Relaxed structures: BaAgSn

In BaAgSn, every Sn atom was replaced by Al, Ga or Ge. Each began in the structure of BaAgSn, and the atoms and the lattice relaxed within its symmetry.

BaAgSn (P4/nmm), relaxed in SOGGA (VASP):
{"group": "P4/nmm", "origin": 2, "cell": {"a": 4.836, "c": 7.638}, "sites": [["Ag", "2a", 0.25, 0.75, 0], ["Ba", "2c", 0.25, 0.25, 0.6802], ["Sn", "2c", 0.25, 0.25, 0.1915]]}

BaAgSn (P4/nmm), relaxed in HSE06 (our DFT code):
{"group": "P4/nmm", "origin": 2, "cell": {"a": 4.975, "c": 7.754}, "sites": [["Ag", "2a", 0.25, 0.75, 0], ["Ba", "2c", 0.25, 0.25, 0.6829], ["Sn", "2c", 0.25, 0.25, 0.1915]]}

BaAgSn (P4/nmm), relaxed in HSEsol (our DFT code):
{"group": "P4/nmm", "origin": 2, "cell": {"a": 4.896, "c": 7.66}, "sites": [["Ag", "2a", 0.25, 0.75, 0], ["Ba", "2c", 0.25, 0.25, 0.6813], ["Sn", "2c", 0.25, 0.25, 0.1905]]}

BaAgSn (P4/nmm), relaxed in WC (SIESTA):
{"group": "P4/nmm", "origin": 2, "cell": {"a": 4.877, "c": 7.697}, "sites": [["Ag", "2a", 0.25, 0.75, 0], ["Ba", "2c", 0.25, 0.25, 0.6835], ["Sn", "2c", 0.25, 0.25, 0.1966]]}

BaAgAl (P4/nmm), relaxed in PBEsol (our DFT code):
{"group": "P4/nmm", "origin": 2, "cell": {"a": 4.671, "c": 7.723}, "sites": [["Ag", "2a", 0.25, 0.75, 0], ["Al", "2c", 0.25, 0.25, 0.1654], ["Ba", "2c", 0.25, 0.25, 0.6695]]}

BaAgAl (P4/nmm), relaxed in SOGGA (VASP):
{"group": "P4/nmm", "origin": 2, "cell": {"a": 4.65, "c": 7.68}, "sites": [["Ag", "2a", 0.25, 0.75, 0], ["Al", "2c", 0.25, 0.25, 0.1659], ["Ba", "2c", 0.25, 0.25, 0.6679]]}

BaAgAl (P4/nmm), relaxed in r2SCAN+SOC (our DFT code):
{"group": "P4/nmm", "origin": 2, "cell": {"a": 4.753, "c": 7.898}, "sites": [["Ag", "2a", 0.25, 0.75, 0], ["Al", "2c", 0.25, 0.25, 0.1604], ["Ba", "2c", 0.25, 0.25, 0.6756]]}

BaAgAl (P4/nmm), relaxed in HSE06 (our DFT code):
{"group": "P4/nmm", "origin": 2, "cell": {"a": 4.784, "c": 7.936}, "sites": [["Ag", "2a", 0.25, 0.75, 0], ["Al", "2c", 0.25, 0.25, 0.16], ["Ba", "2c", 0.25, 0.25, 0.6764]]}

BaAgAl (P4/nmm), relaxed in HSEsol (our DFT code):
{"group": "P4/nmm", "origin": 2, "cell": {"a": 4.618, "c": 8.168}, "sites": [["Ag", "2a", 0.25, 0.75, 0], ["Al", "2c", 0.25, 0.25, 0.1631], ["Ba", "2c", 0.25, 0.25, 0.6769]]}

BaAgAl (P4/nmm), relaxed in WC (SIESTA):
{"group": "P4/nmm", "origin": 2, "cell": {"a": 4.667, "c": 7.821}, "sites": [["Ag", "2a", 0.25, 0.75, 0], ["Al", "2c", 0.25, 0.25, 0.1707], ["Ba", "2c", 0.25, 0.25, 0.6723]]}

BaAgGa (P4/nmm), relaxed in PBEsol (our DFT code):
{"group": "P4/nmm", "origin": 2, "cell": {"a": 4.567, "c": 7.871}, "sites": [["Ag", "2a", 0.25, 0.75, 0], ["Ba", "2c", 0.25, 0.25, 0.6758], ["Ga", "2c", 0.25, 0.25, 0.1783]]}

BaAgGa (P4/nmm), relaxed in SOGGA (VASP):
{"group": "P4/nmm", "origin": 2, "cell": {"a": 4.544, "c": 7.815}, "sites": [["Ag", "2a", 0.25, 0.75, 0], ["Ba", "2c", 0.25, 0.25, 0.6736], ["Ga", "2c", 0.25, 0.25, 0.1784]]}

BaAgGa (P4/nmm), relaxed in r2SCAN+SOC (our DFT code):
{"group": "P4/nmm", "origin": 2, "cell": {"a": 4.65, "c": 7.988}, "sites": [["Ag", "2a", 0.25, 0.75, 0], ["Ba", "2c", 0.25, 0.25, 0.6802], ["Ga", "2c", 0.25, 0.25, 0.1753]]}

BaAgGa (P4/nmm), relaxed in HSE06 (our DFT code):
{"group": "P4/nmm", "origin": 2, "cell": {"a": 4.64, "c": 8.291}, "sites": [["Ag", "2a", 0.25, 0.75, 0], ["Ba", "2c", 0.25, 0.25, 0.6834], ["Ga", "2c", 0.25, 0.25, 0.1721]]}

BaAgGa (P4/nmm), relaxed in HSEsol (our DFT code):
{"group": "P4/nmm", "origin": 2, "cell": {"a": 4.554, "c": 8.185}, "sites": [["Ag", "2a", 0.25, 0.75, 0], ["Ba", "2c", 0.25, 0.25, 0.6811], ["Ga", "2c", 0.25, 0.25, 0.1719]]}

BaAgGa (P4/nmm), relaxed in WC (SIESTA):
{"group": "P4/nmm", "origin": 2, "cell": {"a": 4.58, "c": 7.908}, "sites": [["Ag", "2a", 0.25, 0.75, 0], ["Ba", "2c", 0.25, 0.25, 0.6762], ["Ga", "2c", 0.25, 0.25, 0.1824]]}

BaAgGe (P4/nmm), relaxed in r2SCAN (our DFT code):
{"group": "P4/nmm", "origin": 2, "cell": {"a": 4.697, "c": 7.603}, "sites": [["Ag", "2a", 0.25, 0.75, 0], ["Ba", "2c", 0.25, 0.25, 0.6798], ["Ge", "2c", 0.25, 0.25, 0.1884]]}

BaAgGe (P4/nmm), relaxed in PBEsol (our DFT code):
{"group": "P4/nmm", "origin": 2, "cell": {"a": 4.603, "c": 7.516}, "sites": [["Ag", "2a", 0.25, 0.75, 0], ["Ba", "2c", 0.25, 0.25, 0.6743], ["Ge", "2c", 0.25, 0.25, 0.1877]]}

BaAgGe (P4/nmm), relaxed in SOGGA (VASP):
{"group": "P4/nmm", "origin": 2, "cell": {"a": 4.571, "c": 7.475}, "sites": [["Ag", "2a", 0.25, 0.75, 0], ["Ba", "2c", 0.25, 0.25, 0.6721], ["Ge", "2c", 0.25, 0.25, 0.1873]]}

BaAgGe (P4/nmm), relaxed in r2SCAN+SOC (our DFT code):
{"group": "P4/nmm", "origin": 2, "cell": {"a": 4.696, "c": 7.603}, "sites": [["Ag", "2a", 0.25, 0.75, 0], ["Ba", "2c", 0.25, 0.25, 0.68], ["Ge", "2c", 0.25, 0.25, 0.1882]]}

BaAgGe (P4/nmm), relaxed in HSE06 (our DFT code):
{"group": "P4/nmm", "origin": 2, "cell": {"a": 4.706, "c": 7.67}, "sites": [["Ag", "2a", 0.25, 0.75, 0], ["Ba", "2c", 0.25, 0.25, 0.6803], ["Ge", "2c", 0.25, 0.25, 0.1881]]}

BaAgGe (P4/nmm), relaxed in HSEsol (our DFT code):
{"group": "P4/nmm", "origin": 2, "cell": {"a": 4.63, "c": 7.559}, "sites": [["Ag", "2a", 0.25, 0.75, 0], ["Ba", "2c", 0.25, 0.25, 0.6776], ["Ge", "2c", 0.25, 0.25, 0.1874]]}

BaAgGe (P4/nmm), relaxed in WC (SIESTA):
{"group": "P4/nmm", "origin": 2, "cell": {"a": 4.625, "c": 7.576}, "sites": [["Ag", "2a", 0.25, 0.75, 0], ["Ba", "2c", 0.25, 0.25, 0.6766], ["Ge", "2c", 0.25, 0.25, 0.1922]]}

BaAgAl (P4/nmm), held on the lattice of BaAgSn, relaxed in r2SCAN (our DFT code):
{"group": "P4/nmm", "origin": 2, "cell": {"a": 4.956, "c": 7.76}, "sites": [["Ag", "2a", 0.25, 0.75, 0], ["Al", "2c", 0.25, 0.25, 0.1555], ["Ba", "2c", 0.25, 0.25, 0.6808]]}

BaAgAl (P4/nmm), held on the lattice of BaAgSn, relaxed in PBEsol (our DFT code):
{"group": "P4/nmm", "origin": 2, "cell": {"a": 4.866, "c": 7.661}, "sites": [["Ag", "2a", 0.25, 0.75, 0], ["Al", "2c", 0.25, 0.25, 0.1572], ["Ba", "2c", 0.25, 0.25, 0.6768]]}

BaAgAl (P4/nmm), held on the lattice of BaAgSn, relaxed in SOGGA (VASP):
{"group": "P4/nmm", "origin": 2, "cell": {"a": 4.835, "c": 7.637}, "sites": [["Ag", "2a", 0.25, 0.75, 0], ["Al", "2c", 0.25, 0.25, 0.1574], ["Ba", "2c", 0.25, 0.25, 0.6753]]}

BaAgAl (P4/nmm), held on the lattice of BaAgSn, relaxed in r2SCAN+SOC (our DFT code):
{"group": "P4/nmm", "origin": 2, "cell": {"a": 4.95, "c": 7.768}, "sites": [["Ag", "2a", 0.25, 0.75, 0], ["Al", "2c", 0.25, 0.25, 0.1553], ["Ba", "2c", 0.25, 0.25, 0.6807]]}

BaAgAl (P4/nmm), held on the lattice of BaAgSn, relaxed in HSE06 (our DFT code):
{"group": "P4/nmm", "origin": 2, "cell": {"a": 4.977, "c": 7.75}, "sites": [["Ag", "2a", 0.25, 0.75, 0], ["Al", "2c", 0.25, 0.25, 0.1551], ["Ba", "2c", 0.25, 0.25, 0.6789]]}

BaAgAl (P4/nmm), held on the lattice of BaAgSn, relaxed in HSEsol (our DFT code):
{"group": "P4/nmm", "origin": 2, "cell": {"a": 4.898, "c": 7.658}, "sites": [["Ag", "2a", 0.25, 0.75, 0], ["Al", "2c", 0.25, 0.25, 0.1545], ["Ba", "2c", 0.25, 0.25, 0.6768]]}

BaAgAl (P4/nmm), held on the lattice of BaAgSn, relaxed in WC (SIESTA):
{"group": "P4/nmm", "origin": 2, "cell": {"a": 4.877, "c": 7.697}, "sites": [["Ag", "2a", 0.25, 0.75, 0], ["Al", "2c", 0.25, 0.25, 0.162], ["Ba", "2c", 0.25, 0.25, 0.6792]]}
